Relaxed structures: LaY2In

In LaY2In, every In atom was replaced by Ga, Cd or Sn. Each began in the structure of LaY2In, and the atoms and the lattice relaxed within its symmetry.

LaY2In (P4/mmm), relaxed in PBEsol (our DFT code):
{"group": "P4/mmm", "cell": {"a": 3.589, "c": 9.031}, "sites": [["In", "1b", 0, 0, 0.5], ["La", "1a", 0, 0, 0], ["Y", "2h", 0.5, 0.5, 0.2796]]}

LaY2In (P4/mmm), relaxed in LDA (VASP):
{"group": "P4/mmm", "cell": {"a": 3.547, "c": 8.842}, "sites": [["In", "1b", 0, 0, 0.5], ["La", "1a", 0, 0, 0], ["Y", "2h", 0.5, 0.5, 0.2775]]}

LaY2In (P4/mmm), relaxed in r2SCAN+D3(BJ)-ATM (our DFT code):
{"group": "P4/mmm", "cell": {"a": 3.64, "c": 9.199}, "sites": [["In", "1b", 0, 0, 0.5], ["La", "1a", 0, 0, 0], ["Y", "2h", 0.5, 0.5, 0.2846]]}

LaY2In (P4/mmm), relaxed in rev-vdW-DF2 (CP2K):
{"group": "P4/mmm", "cell": {"a": 3.65, "c": 9.15}, "sites": [["In", "1b", 0, 0, 0.5], ["La", "1a", 0, 0, 0], ["Y", "2h", 0.5, 0.5, 0.283]]}

LaY2Ga (P4/mmm), relaxed in PBEsol (our DFT code):
{"group": "P4/mmm", "cell": {"a": 3.512, "c": 8.853}, "sites": [["Ga", "1b", 0, 0, 0.5], ["La", "1a", 0, 0, 0], ["Y", "2h", 0.5, 0.5, 0.2979]]}

LaY2Ga (P4/mmm), relaxed in LDA (VASP):
{"group": "P4/mmm", "cell": {"a": 3.474, "c": 8.65}, "sites": [["Ga", "1b", 0, 0, 0.5], ["La", "1a", 0, 0, 0], ["Y", "2h", 0.5, 0.5, 0.2959]]}

LaY2Ga (P4/mmm), relaxed in r2SCAN+D3(BJ)-ATM (our DFT code):
{"group": "P4/mmm", "cell": {"a": 3.542, "c": 9.131}, "sites": [["Ga", "1b", 0, 0, 0.5], ["La", "1a", 0, 0, 0], ["Y", "2h", 0.5, 0.5, 0.3034]]}

LaY2Ga (P4/mmm), relaxed in rev-vdW-DF2 (CP2K):
{"group": "P4/mmm", "cell": {"a": 3.566, "c": 9.008}, "sites": [["Ga", "1b", 0, 0, 0.5], ["La", "1a", 0, 0, 0], ["Y", "2h", 0.5, 0.5, 0.3006]]}

LaY2Cd (P4/mmm), relaxed in PBEsol (our DFT code):
{"group": "P4/mmm", "cell": {"a": 3.637, "c": 8.724}, "sites": [["Cd", "1b", 0, 0, 0.5], ["La", "1a", 0, 0, 0], ["Y", "2h", 0.5, 0.5, 0.2842]]}

LaY2Cd (P4/mmm), relaxed in LDA (VASP):
{"group": "P4/mmm", "cell": {"a": 3.614, "c": 8.391}, "sites": [["Cd", "1b", 0, 0, 0.5], ["La", "1a", 0, 0, 0], ["Y", "2h", 0.5, 0.5, 0.2819]]}

LaY2Cd (P4/mmm), relaxed in r2SCAN+D3(BJ)-ATM (our DFT code):
{"group": "P4/mmm", "cell": {"a": 3.656, "c": 9.085}, "sites": [["Cd", "1b", 0, 0, 0.5], ["La", "1a", 0, 0, 0], ["Y", "2h", 0.5, 0.5, 0.2894]]}

LaY2Cd (P4/mmm), relaxed in rev-vdW-DF2 (CP2K):
{"group": "P4/mmm", "cell": {"a": 3.679, "c": 8.95}, "sites": [["Cd", "1b", 0, 0, 0.5], ["La", "1a", 0, 0, 0], ["Y", "2h", 0.5, 0.5, 0.2867]]}

LaY2Sn (P4/mmm), relaxed in PBEsol (our DFT code):
{"group": "P4/mmm", "cell": {"a": 3.684, "c": 8.557}, "sites": [["La", "1a", 0, 0, 0], ["Sn", "1b", 0, 0, 0.5], ["Y", "2h", 0.5, 0.5, 0.2812]]}

LaY2Sn (P4/mmm), relaxed in LDA (VASP):
{"group": "P4/mmm", "cell": {"a": 3.634, "c": 8.405}, "sites": [["La", "1a", 0, 0, 0], ["Sn", "1b", 0, 0, 0.5], ["Y", "2h", 0.5, 0.5, 0.2786]]}

LaY2Sn (P4/mmm), relaxed in r2SCAN+D3(BJ)-ATM (our DFT code):
{"group": "P4/mmm", "cell": {"a": 3.763, "c": 8.57}, "sites": [["La", "1a", 0, 0, 0], ["Sn", "1b", 0, 0, 0.5], ["Y", "2h", 0.5, 0.5, 0.2855]]}

LaY2Sn (P4/mmm), relaxed in rev-vdW-DF2 (CP2K):
{"group": "P4/mmm", "cell": {"a": 3.772, "c": 8.689}, "sites": [["La", "1a", 0, 0, 0], ["Sn", "1b", 0, 0, 0.5], ["Y", "2h", 0.5, 0.5, 0.2847]]}

LaY2Cd (P4/mmm), held on the lattice of LaY2In, relaxed in r2SCAN (our DFT code):
{"group": "P4/mmm", "cell": {"a": 3.66, "c": 9.273}, "sites": [["Cd", "1b", 0, 0, 0.5], ["La", "1a", 0, 0, 0], ["Y", "2h", 0.5, 0.5, 0.2909]]}

LaY2Cd (P4/mmm), held on the lattice of LaY2In, relaxed in PBEsol (our DFT code):
{"group": "P4/mmm", "cell": {"a": 3.589, "c": 9.031}, "sites": [["Cd", "1b", 0, 0, 0.5], ["La", "1a", 0, 0, 0], ["Y", "2h", 0.5, 0.5, 0.2842]]}

LaY2Cd (P4/mmm), held on the lattice of LaY2In, relaxed in LDA (VASP):
{"group": "P4/mmm", "cell": {"a": 3.547, "c": 8.843}, "sites": [["Cd", "1b", 0, 0, 0.5], ["La", "1a", 0, 0, 0], ["Y", "2h", 0.5, 0.5, 0.2825]]}

LaY2Cd (P4/mmm), held on the lattice of LaY2In, relaxed in r2SCAN+D3(BJ)-ATM (our DFT code):
{"group": "P4/mmm", "cell": {"a": 3.64, "c": 9.199}, "sites": [["Cd", "1b", 0, 0, 0.5], ["La", "1a", 0, 0, 0], ["Y", "2h", 0.5, 0.5, 0.2896]]}

LaY2Cd (P4/mmm), held on the lattice of LaY2In, relaxed in rev-vdW-DF2 (CP2K):
{"group": "P4/mmm", "cell": {"a": 3.65, "c": 9.15}, "sites": [["Cd", "1b", 0, 0, 0.5], ["La", "1a", 0, 0, 0], ["Y", "2h", 0.5, 0.5, 0.2866]]}
